Relaxed structures: Pb2SnTiO6

Biaxial strain was applied to Pb2SnTiO6 in the (001) plane. Positive strain is tensile. The atoms and the rest of the lattice relaxed, so that the only stress is the imposed one.

Pb2SnTiO6 (Fm-3m), -0.75% biaxial strain in the (001) plane, relaxed in PBEsol (Quantum ESPRESSO):
{"group": "I4/mmm", "cell": {"a": 5.609, "c": 8.04}, "sites": [["O", "4e", 0, 0, 0.2442], ["O", "8h", 0.2437, 0.2437, 0], ["Pb", "4d", 0, 0.5, 0.25], ["Sn", "2b", 0, 0, 0.5], ["Ti", "2a", 0, 0, 0]]}

Pb2SnTiO6 (Fm-3m), -1.5% biaxial strain in the (001) plane, relaxed in PBEsol (Quantum ESPRESSO):
{"group": "I4/mmm", "cell": {"a": 5.567, "c": 8.091}, "sites": [["O", "4e", 0, 0, 0.2445], ["O", "8h", 0.2436, 0.2436, 0], ["Pb", "4d", 0, 0.5, 0.25], ["Sn", "2b", 0, 0, 0.5], ["Ti", "2a", 0, 0, 0]]}

Pb2SnTiO6 (Fm-3m), -2.25% biaxial strain in the (001) plane, relaxed in PBEsol (Quantum ESPRESSO):
{"group": "I4/mmm", "cell": {"a": 5.524, "c": 8.144}, "sites": [["O", "4e", 0, 0, 0.2447], ["O", "8h", 0.2435, 0.2435, 0], ["Pb", "4d", 0, 0.5, 0.25], ["Sn", "2b", 0, 0, 0.5], ["Ti", "2a", 0, 0, 0]]}

Pb2SnTiO6 (Fm-3m), -2.25% biaxial strain in the (001) plane, other dimensions held, relaxed in PBEsol (Quantum ESPRESSO):
{"group": "I4/mmm", "cell": {"a": 5.524, "c": 7.992}, "sites": [["O", "4e", 0, 0, 0.2443], ["O", "8h", 0.2437, 0.2437, 0], ["Pb", "4d", 0, 0.5, 0.25], ["Sn", "2b", 0, 0, 0.5], ["Ti", "2a", 0, 0, 0]]}
